Relaxed structures: KNaNiF4

Biaxial strain was applied to KNaNiF4 in the (001) plane. Positive strain is tensile. The atoms and the rest of the lattice relaxed, so that the only stress is the imposed one.

KNaNiF4 (Fmm2), -0.5% biaxial strain in the (001) plane, spin-polarized, relaxed in r2SCAN (VASP):
{"group": "Fmm2", "cell": {"a": 5.545, "b": 5.549, "c": 12.442}, "sites": [["F", "4a", 0, 0, 0.1644], ["F", "4a", 0, 0, 0.8429], ["F", "8b", 0.25, 0.25, 0.4937], ["K", "4a", 0, 0, 0.6463], ["Na", "4a", 0, 0, 0.3584], ["Ni", "4a", 0, 0, 0.0006]]}

KNaNiF4 (Fmm2), -0.5% biaxial strain in the (001) plane, spin-polarized, relaxed in PBE (VASP):
{"group": "Fmm2", "cell": {"a": 5.647, "b": 5.648, "c": 12.64}, "sites": [["F", "4a", 0, 0, 0.1566], ["F", "4a", 0, 0, 0.8365], ["F", "8b", 0.25, 0.25, 0.0063], ["K", "4a", 0, 0, 0.353], ["Na", "4a", 0, 0, 0.6415], ["Ni", "4a", 0, 0, 0.9999]]}

KNaNiF4 (Fmm2), -1% biaxial strain in the (001) plane, spin-polarized, relaxed in r2SCAN (VASP):
{"group": "Fmm2", "cell": {"a": 5.517, "b": 5.521, "c": 12.482}, "sites": [["F", "4a", 0, 0, 0.1643], ["F", "4a", 0, 0, 0.8429], ["F", "8b", 0.25, 0.25, 0.4936], ["K", "4a", 0, 0, 0.6468], ["Na", "4a", 0, 0, 0.3582], ["Ni", "4a", 0, 0, 0.0005]]}

KNaNiF4 (Fmm2), -1% biaxial strain in the (001) plane, spin-polarized, relaxed in PBE (VASP):
{"group": "Fmm2", "cell": {"a": 5.618, "b": 5.619, "c": 12.684}, "sites": [["F", "4a", 0, 0, 0.1566], ["F", "4a", 0, 0, 0.8367], ["F", "8b", 0.25, 0.25, 0.0063], ["K", "4a", 0, 0, 0.3525], ["Na", "4a", 0, 0, 0.6417], ["Ni", "4a", 0, 0, 0]]}

KNaNiF4 (Fmm2), -1.5% biaxial strain in the (001) plane, spin-polarized, relaxed in r2SCAN (VASP):
{"group": "Fmm2", "cell": {"a": 5.489, "b": 5.493, "c": 12.522}, "sites": [["F", "4a", 0, 0, 0.1642], ["F", "4a", 0, 0, 0.843], ["F", "8b", 0.25, 0.25, 0.4936], ["K", "4a", 0, 0, 0.6472], ["Na", "4a", 0, 0, 0.358], ["Ni", "4a", 0, 0, 0.0004]]}

KNaNiF4 (Fmm2), -1.5% biaxial strain in the (001) plane, spin-polarized, relaxed in PBE (VASP):
{"group": "Fmm2", "cell": {"a": 5.59, "b": 5.591, "c": 12.729}, "sites": [["F", "4a", 0, 0, 0.1565], ["F", "4a", 0, 0, 0.8368], ["F", "8b", 0.25, 0.25, 0.0064], ["K", "4a", 0, 0, 0.3521], ["Na", "4a", 0, 0, 0.6419], ["Ni", "4a", 0, 0, 0]]}

KNaNiF4 (Fmm2), -1.5% biaxial strain in the (001) plane, other dimensions held, spin-polarized, relaxed in r2SCAN (VASP):
{"group": "Fmm2", "cell": {"a": 5.489, "b": 5.493, "c": 12.403}, "sites": [["F", "4a", 0, 0, 0.1657], ["F", "4a", 0, 0, 0.8426], ["F", "8b", 0.25, 0.25, 0.4937], ["K", "4a", 0, 0, 0.6466], ["Na", "4a", 0, 0, 0.3566], ["Ni", "4a", 0, 0, 0.001]]}

KNaNiF4 (Fmm2), -1.5% biaxial strain in the (001) plane, other dimensions held, spin-polarized, relaxed in PBE (VASP):
{"group": "Fmm2", "cell": {"a": 5.59, "b": 5.591, "c": 12.597}, "sites": [["F", "4a", 0, 0, 0.157], ["F", "4a", 0, 0, 0.8353], ["F", "8b", 0.25, 0.25, 0.0063], ["K", "4a", 0, 0, 0.3527], ["Na", "4a", 0, 0, 0.6426], ["Ni", "4a", 0, 0, 0.9997]]}
